Relaxed structures: TaCr2

The amount of Mo in TaCr2 was varied, by putting it in place of one Ta atom in cells of 24 and 12 atoms. In each cell the atoms and the lattice relaxed.

TaCr2 (Fd-3m), relaxed in optB86b-vdW (VASP):
{"group": "Fd-3m", "origin": 2, "cell": {"a": 6.878}, "sites": [["Cr", "16d", 0, 0, 0.5], ["Ta", "8a", 0.125, 0.125, 0.125]]}

TaCr2 (Fd-3m), relaxed in OFR2 (VASP):
{"group": "Fd-3m", "origin": 2, "cell": {"a": 6.85}, "sites": [["Cr", "16d", 0, 0, 0.5], ["Ta", "8a", 0.125, 0.125, 0.125]]}

TaCr2 (Fd-3m), relaxed in MS2 (VASP):
{"group": "Fd-3m", "origin": 2, "cell": {"a": 6.844}, "sites": [["Cr", "16d", 0, 0, 0.5], ["Ta", "8a", 0.125, 0.125, 0.125]]}

TaCr2 (Fd-3m), relaxed in HISS (our DFT code):
{"group": "Fd-3m", "origin": 2, "cell": {"a": 6.837}, "sites": [["Cr", "16d", 0, 0, 0.5], ["Ta", "8a", 0.125, 0.125, 0.125]]}

Mo substituting for Ta in TaCr2 (Fd-3m), 12.5% Mo, relaxed in r2SCAN (our DFT code):
{"group": "P-43m", "cell": {"a": 6.878}, "sites": [["Cr", "4e", 0.1254, 0.1254, 0.8746], ["Cr", "12i", 0.1251, 0.3751, 0.6249], ["Mo", "1b", 0.5, 0.5, 0.5], ["Ta", "3d", 0, 0, 0.5], ["Ta", "4e", 0.2511, 0.2511, 0.2511]]}

Mo substituting for Ta in TaCr2 (Fd-3m), 12.5% Mo, relaxed in PBEsol (our DFT code):
{"group": "P-43m", "cell": {"a": 6.842}, "sites": [["Cr", "4e", 0.1254, 0.1254, 0.8746], ["Cr", "12i", 0.1253, 0.3752, 0.6248], ["Mo", "1b", 0.5, 0.5, 0.5], ["Ta", "3d", 0, 0, 0.5], ["Ta", "4e", 0.2512, 0.2512, 0.2512]]}

Mo substituting for Ta in TaCr2 (Fd-3m), 12.5% Mo, relaxed in optB86b-vdW (VASP):
{"group": "P-43m", "cell": {"a": 6.863}, "sites": [["Cr", "4e", 0.1253, 0.1253, 0.8747], ["Cr", "12i", 0.1253, 0.3752, 0.6248], ["Mo", "1b", 0.5, 0.5, 0.5], ["Ta", "3d", 0, 0, 0.5], ["Ta", "4e", 0.2513, 0.2513, 0.2513]]}

Mo substituting for Ta in TaCr2 (Fd-3m), 12.5% Mo, relaxed in OFR2 (VASP):
{"group": "P-43m", "cell": {"a": 6.835}, "sites": [["Cr", "4e", 0.1254, 0.1254, 0.8746], ["Cr", "12i", 0.1253, 0.3752, 0.6248], ["Mo", "1b", 0.5, 0.5, 0.5], ["Ta", "3d", 0, 0, 0.5], ["Ta", "4e", 0.2512, 0.2512, 0.2512]]}

Mo substituting for Ta in TaCr2 (Fd-3m), 12.5% Mo, relaxed in MS2 (VASP):
{"group": "P-43m", "cell": {"a": 6.83}, "sites": [["Cr", "4e", 0.1254, 0.1254, 0.8746], ["Cr", "12i", 0.1252, 0.3751, 0.6249], ["Mo", "1b", 0.5, 0.5, 0.5], ["Ta", "3d", 0, 0, 0.5], ["Ta", "4e", 0.2511, 0.2511, 0.2511]]}

Mo substituting for Ta in TaCr2 (Fd-3m), 12.5% Mo, relaxed in HSE06 (our DFT code):
{"group": "P-43m", "cell": {"a": 6.845}, "sites": [["Cr", "4e", 0.1257, 0.1257, 0.8743], ["Cr", "12i", 0.1249, 0.3751, 0.6249], ["Mo", "1b", 0.5, 0.5, 0.5], ["Ta", "3d", 0, 0, 0.5], ["Ta", "4e", 0.2511, 0.2511, 0.2511]]}

Mo substituting for Ta in TaCr2 (Fd-3m), 12.5% Mo, relaxed in HISS (our DFT code):
{"group": "P-43m", "cell": {"a": 6.82}, "sites": [["Cr", "4e", 0.1258, 0.1258, 0.8742], ["Cr", "12i", 0.1246, 0.375, 0.625], ["Mo", "1b", 0.5, 0.5, 0.5], ["Ta", "3d", 0, 0, 0.5], ["Ta", "4e", 0.2514, 0.2514, 0.2514]]}

Mo substituting for Ta in TaCr2 (Fd-3m), 25% Mo, relaxed in r2SCAN (our DFT code):
{"group": "P-4m2", "cell": {"a": 4.851, "c": 6.869}, "sites": [["Cr", "4j", 0, 0.2501, 0.3756], ["Cr", "4k", 0.2497, 0.5, 0.1258], ["Mo", "1c", 0.5, 0.5, 0.5], ["Ta", "1a", 0, 0, 0], ["Ta", "2g", 0, 0.5, 0.7478]]}

Mo substituting for Ta in TaCr2 (Fd-3m), 25% Mo, relaxed in PBEsol (our DFT code):
{"group": "P-4m2", "cell": {"a": 4.826, "c": 6.83}, "sites": [["Cr", "4j", 0, 0.2502, 0.3759], ["Cr", "4k", 0.25, 0.5, 0.126], ["Mo", "1c", 0.5, 0.5, 0.5], ["Ta", "1a", 0, 0, 0], ["Ta", "2g", 0, 0.5, 0.7475]]}

Mo substituting for Ta in TaCr2 (Fd-3m), 25% Mo, relaxed in optB86b-vdW (VASP):
{"group": "P-4m2", "cell": {"a": 4.841, "c": 6.851}, "sites": [["Cr", "4j", 0, 0.2503, 0.3759], ["Cr", "4k", 0.25, 0.5, 0.126], ["Mo", "1c", 0.5, 0.5, 0.5], ["Ta", "1a", 0, 0, 0], ["Ta", "2g", 0, 0.5, 0.7473]]}

Mo substituting for Ta in TaCr2 (Fd-3m), 25% Mo, relaxed in OFR2 (VASP):
{"group": "P-4m2", "cell": {"a": 4.821, "c": 6.824}, "sites": [["Cr", "4j", 0, 0.2502, 0.3758], ["Cr", "4k", 0.2498, 0.5, 0.126], ["Mo", "1c", 0.5, 0.5, 0.5], ["Ta", "1a", 0, 0, 0], ["Ta", "2g", 0, 0.5, 0.7476]]}

Mo substituting for Ta in TaCr2 (Fd-3m), 25% Mo, relaxed in MS2 (VASP):
{"group": "P-4m2", "cell": {"a": 4.815, "c": 6.83}, "sites": [["Cr", "4j", 0, 0.2502, 0.3756], ["Cr", "4k", 0.2497, 0.5, 0.1259], ["Mo", "1c", 0.5, 0.5, 0.5], ["Ta", "1a", 0, 0, 0], ["Ta", "2g", 0, 0.5, 0.7476]]}

Mo substituting for Ta in TaCr2 (Fd-3m), 25% Mo, relaxed in HSE06 (our DFT code):
{"group": "P-4m2", "cell": {"a": 4.82, "c": 6.854}, "sites": [["Cr", "4j", 0, 0.2502, 0.3754], ["Cr", "4k", 0.2493, 0.5, 0.1258], ["Mo", "1c", 0.5, 0.5, 0.5], ["Ta", "1a", 0, 0, 0], ["Ta", "2g", 0, 0.5, 0.748]]}

Mo substituting for Ta in TaCr2 (Fd-3m), 25% Mo, relaxed in HISS (our DFT code):
{"group": "P-4m2", "cell": {"a": 4.762, "c": 6.947}, "sites": [["Cr", "4j", 0, 0.25, 0.3751], ["Cr", "4k", 0.2484, 0.5, 0.1252], ["Mo", "1c", 0.5, 0.5, 0.5], ["Ta", "1a", 0, 0, 0], ["Ta", "2g", 0, 0.5, 0.747]]}
